Computed properties of HfTiNi2Si2 (Pmn21)

The starting structure is that of TiPtSi (Pnma), with Pt replaced by Ni and half of the Ti replaced by Hf in one ordered arrangement.

We optimised the atoms and lattice with plane-wave r2SCAN in VASP, keeping the symmetry. For comparison we relaxed it with PBEsol (VASP) and the machine-learned potential SevenNet-0.

Computing times, on virtual CPUs of a shared Intel Xeon server
Method | k-points | One run
r2SCAN (VASP) | 8×5×4 | 2.9 min on 8 CPUs
PBEsol (VASP) | 8×5×4 | 3.9 min on 2 CPUs
TM (VASP) | 8×5×4 | 6.3 min on 4 CPUs
SevenNet-0 | n/a | under 1 s on 1 CPU
One run is the wall time to compute the 12-atom cell from scratch, at fixed geometry with those k-points, plus any analysis of its bands, orbitals and charges, which differs between methods.

The properties listed below are for a state with no moment on Ni. The density of states is a broadened average over interpolated bands, and can be 20% or more from the value at the Fermi level itself.

data_HfTiNi2Si2
_symmetry_space_group_name_H-M 'Pmn21'
_symmetry_Int_Tables_number 31
_cell_length_a 3.711
_cell_length_b 6.265
_cell_length_c 7.076
_cell_angle_alpha 90
_cell_angle_beta 90
_cell_angle_gamma 90
loop_
_atom_site_label
_atom_site_fract_x
_atom_site_fract_y
_atom_site_fract_z
Si1 0 0.5112 0.8798
Si2 0 0.029 0.6167
Ti1 0 0.7721 0.3178
Ni1 0 0.3948 0.5611
Ni2 0 0.8857 0.94
Hf1 0 0.2656 0.1846

At 0 K, SevenNet-0 finds no imaginary vibration in a supercell of 48 atoms.

Formation energy (eV/atom): r2SCAN gives −0.886, PBEsol gives −0.926, SevenNet-0 gives −0.892
Volume per atom (Å³): r2SCAN gives 13.71, PBEsol gives 13.55, SevenNet-0 gives 13.96
Bulk modulus (GPa): SevenNet-0 gives 180
Density of states within 0.4 eV of E_F (states/eV per atom): r2SCAN gives 0.43, PBEsol gives 0.48

It has no band gap in r2SCAN, and the states at the Fermi level are mainly Ni d and Ti d.